Relaxed structures: Ge2BiSbTe5

Films of Ge2BiSbTe5 with (010) faces were cut to different thicknesses. Each has the bulk's composition, and bare surfaces. Indices refer to the conventional cell of the ordered crystal (Cm). The in-plane lattice was held at the bulk's, and all atoms relaxed.

Ge2BiSbTe5 (Cm), relaxed in r2SCAN:
{"group": "Cm", "cell": {"a": 13.889, "b": 6.131, "c": 9.782, "beta": 134.64}, "sites": [["Bi", "2a", 0.3136, 0, 0.2289], ["Ge", "2a", 0.0758, 0, 0.3488], ["Ge", "2a", 0.4817, 0, 0.0042], ["Sb", "2a", 0.18, 0.5, 0.7908], ["Te", "2a", 0.0064, 0, 0.0081], ["Te", "2a", 0.1039, 0.5, 0.3921], ["Te", "2a", 0.2141, 0, 0.8089], ["Te", "2a", 0.3119, 0.5, 0.1962], ["Te", "2a", 0.4127, 0, 0.6219]]}

The (010) surface of Ge2BiSbTe5 (Cm), 9.1 Å film, relaxed in PBEsol:
27
Lattice="9.5833 0.0076 0 -0.0613 9.5128 0 0 0 19.0588" pbc="T T F"
Te 8.694 2.69 6.269
Te 3.007 0.938 6.483
Sb 1.781 3.734 6.537
Bi 7.732 5.868 6.517
Te 6.797 8.698 6.536
Te 4.791 4.697 6.684
Te 1.035 6.626 6.724
Ge 9.444 0.142 6.758
Ge 5.492 2.087 6.762
Bi 2.953 0.918 9.529
Te 5.961 1.951 9.529
Te 1.882 3.816 9.529
Ge 4.606 4.762 9.529
Te 7.686 5.546 9.529
Ge 0.681 6.707 9.529
Te 3.774 7.411 9.529
Sb 6.443 8.44 9.529
Te -0.053 9.456 9.529
Ge 9.444 0.142 12.301
Ge 5.492 2.087 12.297
Te 1.035 6.626 12.335
Te 4.791 4.697 12.375
Sb 1.781 3.734 12.522
Bi 7.732 5.868 12.542
Te 6.797 8.698 12.522
Te 3.007 0.938 12.576
Te 8.694 2.69 12.789
